Crystal record: Ta3TiMn8Al4 (Pm-3m)

This crystal was built from TiMn2Al (Fm-3m) by replacing 75% of the Ti by Ta in an ordered pattern.

VASP relaxed the cell in PBEsol, with PBE PAW potentials (Al, Ti_sv, Mn_pv, Ta_pv), a 500 eV cutoff, Gaussian smearing of 0.1 eV. A copy was also relaxed with the machine-learned potential SevenNet-0.

Computing times, on virtual CPUs of a shared Intel Xeon server
Method | k-points | One run
PBEsol (VASP) | 6×6×6 | not given
SevenNet-0 | n/a | under 1 s on 1 CPU
PBEsol+DMFT (w2dynamics) | 6×6×6 | 7.8 min on 8 CPUs
One run is the wall time to compute the 16-atom cell from scratch, at fixed geometry with those k-points, plus any analysis of its bands, orbitals and charges, which differs between methods. DMFT's k-points and times are for primitive cells, which can have fewer atoms, and one run covers its bands and all the iterations of its loop.

The formation energy's elemental references include antiferromagnetic fcc Mn. The orbital moments come from the runs for the magnetic anisotropy, which add spin-orbit coupling to each method's collinear density on a finer k-mesh than the one listed (in the first method, 8×8×8), with the spins along a cube axis. The element is Mn. Such a moment is a mean over its atoms, is positive along an atom's spin, and counts only what lies near the atom, in a way that differs between programs. In tests, PBEsol's were about right for Ni, but 25 to 40% below the measured ones for Fe and Co. The density of states is a broadened average over interpolated bands, and can be 20% or more from the value at the Fermi level itself. Bulk Ta3TiMn8Al4 was computed with parallel spins. At its relaxed geometry under PBEsol, one antiparallel start ends about 95 meV per magnetic atom higher, and no other order was tried.

Property | PBEsol | SevenNet-0
Formation energy (eV/atom) | −0.322 | −0.352
Spin moment per atom (μB) | 0.56 | n/a
Volume per atom (Å³) | 12.93 | 13.43
Orbital moment of the most magnetic element (μB) | 0.019 | n/a
Bulk modulus (GPa) | n/a | 205
Density of states within 0.4 eV of E_F (states/eV per atom) | 0.75 | n/a

It has no band gap in PBEsol, and the states at the Fermi level are mainly Mn d. Dynamical mean-field theory (PBEsol+DMFT in w2dynamics; U = 6 eV and J = 0.76 eV on Mn d) describes the paramagnet at 600 K. Such results depend on U and J. The paramagnet is a metal whose quasiparticles are damped, so its mass enhancement is rough. It has a mass enhancement of 2.2 and unscreened d moments of up to 1.0 μB.

At 0 K, SevenNet-0 finds no imaginary vibration at the zone centre.

The crystal is cubic, Pm-3m (No. 221), with a = 5.914 Å. Its sites are Al 3c (0, 1/2, 1/2), 1a (0, 0, 0); Ta 3d (0, 0, 1/2); Ti 1b (1/2, 1/2, 1/2); Mn 8g (0.251, 0.251, 0.251).